Relaxed structures: CoNi3CuAl5

In CoNi3CuAl5, one Ni atom in 12 (site 1 of 3) was replaced by Zn, Pt or Au. All runs used one cell of 40 atoms, in which the atoms and the lattice relaxed.

CoNi3CuAl5 (P4mm), spin-polarized, relaxed in PBEsol:
{"group": "P4mm", "cell": {"a": 2.861, "c": 14.483}, "sites": [["Al", "1a", 0, 0, 0.0989], ["Al", "1a", 0, 0, 0.2904], ["Al", "1a", 0, 0, 0.506], ["Al", "1a", 0, 0, 0.7038], ["Al", "1a", 0, 0, 0.901], ["Co", "1b", 0.5, 0.5, 0.1965], ["Cu", "1b", 0.5, 0.5, 0.3981], ["Ni", "1b", 0.5, 0.5, 0], ["Ni", "1b", 0.5, 0.5, 0.6033], ["Ni", "1b", 0.5, 0.5, 0.8021]]}

Zn substituting for Ni (site 1 of 3) in CoNi3CuAl5 (P4mm), 1 in 12, spin-polarized, relaxed in PBEsol:
{"group": "I4mm", "cell": {"a": 5.725, "c": 29.222}, "sites": [["Al", "8c", 0.2429, 0.2429, 0.4484], ["Al", "8c", 0.2433, 0.2433, 0.5513], ["Al", "8c", 0.248, 0.248, 0.854], ["Al", "8c", 0.2489, 0.2489, 0.1493], ["Al", "8c", 0.2496, 0.2496, 0.247], ["Co", "2a", 0, 0, 0.3988], ["Co", "2a", 0, 0, 0.9023], ["Co", "4b", 0, 0.5, 0.4008], ["Cu", "2a", 0, 0, 0.301], ["Cu", "2a", 0, 0, 0.8], ["Cu", "4b", 0, 0.5, 0.3008], ["Ni", "2a", 0, 0, 0.0995], ["Ni", "2a", 0, 0, 0.1987], ["Ni", "2a", 0, 0, 0.4996], ["Ni", "2a", 0, 0, 0.6024], ["Ni", "2a", 0, 0, 0.6989], ["Ni", "4b", 0, 0.5, 0.1], ["Ni", "4b", 0, 0.5, 0.1986], ["Ni", "4b", 0, 0.5, 0.4997], ["Zn", "2a", 0, 0, 0.9993]]}

Pt substituting for Ni (site 1 of 3) in CoNi3CuAl5 (P4mm), 1 in 12, spin-polarized, relaxed in PBEsol:
{"group": "I4mm", "cell": {"a": 5.743, "c": 29.102}, "sites": [["Al", "8c", 0.2431, 0.2431, 0.5513], ["Al", "8c", 0.244, 0.244, 0.4487], ["Al", "8c", 0.2484, 0.2484, 0.1491], ["Al", "8c", 0.2485, 0.2485, 0.8538], ["Al", "8c", 0.25, 0.25, 0.2471], ["Co", "2a", 0, 0, 0.3992], ["Co", "2a", 0, 0, 0.9015], ["Co", "4b", 0, 0.5, 0.4006], ["Cu", "2a", 0, 0, 0.3008], ["Cu", "2a", 0, 0, 0.8], ["Cu", "4b", 0, 0.5, 0.3005], ["Ni", "2a", 0, 0, 0.099], ["Ni", "2a", 0, 0, 0.1992], ["Ni", "2a", 0, 0, 0.4996], ["Ni", "2a", 0, 0, 0.6023], ["Ni", "2a", 0, 0, 0.6986], ["Ni", "4b", 0, 0.5, 0.1001], ["Ni", "4b", 0, 0.5, 0.1989], ["Ni", "4b", 0, 0.5, 0.4998], ["Pt", "2a", 0, 0, 0.0003]]}

Au substituting for Ni (site 1 of 3) in CoNi3CuAl5 (P4mm), 1 in 12, spin-polarized, relaxed in PBEsol:
{"group": "I4mm", "cell": {"a": 5.746, "c": 29.236}, "sites": [["Al", "8c", 0.2401, 0.2401, 0.5521], ["Al", "8c", 0.2412, 0.2412, 0.4477], ["Al", "8c", 0.2479, 0.2479, 0.8534], ["Al", "8c", 0.248, 0.248, 0.1496], ["Al", "8c", 0.25, 0.25, 0.2471], ["Au", "2a", 0, 0, 0.0001], ["Co", "2a", 0, 0, 0.3978], ["Co", "2a", 0, 0, 0.901], ["Co", "4b", 0, 0.5, 0.4002], ["Cu", "2a", 0, 0, 0.3007], ["Cu", "2a", 0, 0, 0.7996], ["Cu", "4b", 0, 0.5, 0.3004], ["Ni", "2a", 0, 0, 0.0998], ["Ni", "2a", 0, 0, 0.1997], ["Ni", "2a", 0, 0, 0.4992], ["Ni", "2a", 0, 0, 0.6039], ["Ni", "2a", 0, 0, 0.699], ["Ni", "4b", 0, 0.5, 0.1005], ["Ni", "4b", 0, 0.5, 0.199], ["Ni", "4b", 0, 0.5, 0.4997]]}
